Tetragonal CoRhPt4Al6 from first principles

CoRhPt4Al6 was derived from RhPt2Al3 (P4/mmm) by replacing 50% of the Rh by Ru in an ordered pattern, then replacing Ru by Co.

r2SCAN: meta-GGA DFT (our DFT code), gave the structure
HISS: hybrid DFT (our DFT code), relaxed for itself
PBEsol: plane-wave DFT (our DFT code), relaxed for itself

Computing times, on virtual CPUs of a shared AMD EPYC server
Method | k-points | One run
r2SCAN (our DFT code) | 8×8×8 | 64 s on 1 CPU
PBEsol (our DFT code) | 8×8×8 | 51 s on 1 CPU
revTPSS (VASP) | 8×8×8 | not given
HISS (our DFT code) | 8×8×8 | 51 s on 12 CPUs
One run is the wall time to compute the 12-atom cell from scratch, at fixed geometry with those k-points, plus any analysis of its bands, orbitals and charges, which differs between methods.

The properties listed below are for a state with no moment on Co. HISS tends to make a metal's bands too wide and its moments too large, so a GGA is often nearer to measurement. HISS is a doubly range-separated hybrid on PBE, with exact exchange only at middle range. The density of states is a broadened average over interpolated bands, and can be 20% or more from the value at the Fermi level itself.

The crystal is tetragonal (I4/mmm). Its primitive cell in POSCAR format:
CoRhPt4Al6
1.0
-2.8718 2.8718 0
-2.8718 -2.8718 0
2.8718 0 10.0531
Al Co Rh Pt
6 1 1 4
Direct
0.25 0.75 0.5
0.75 0.25 0.5
0.0749 0.5749 0.1497
0.5749 0.0749 0.1497
0.4251 0.9251 0.8503
0.9251 0.4251 0.8503
0 0 0
0.5 0.5 0
0.1525 0.1525 0.305
0.6714 0.6714 0.3428
0.3286 0.3286 0.6572
0.8475 0.8475 0.695

Formation energy (eV/atom): r2SCAN gives −0.930, PBEsol gives −0.898
Volume per atom (Å³): r2SCAN gives 13.82, HISS gives 13.56, PBEsol gives 13.71
Bulk modulus (GPa): PBEsol gives 182
Density of states within 0.4 eV of E_F (states/eV per atom): r2SCAN gives 0.35, HISS gives 0.22, PBEsol gives 0.38
Shear modulus (GPa): PBEsol gives 60
Debye temperature from elasticity (K): PBEsol gives 324

It has no band gap in r2SCAN, and the states at the Fermi level are mainly Al p, Pt d and Co d. It has none in HISS either.

At 0 K, r2SCAN finds no imaginary vibration at the zone centre.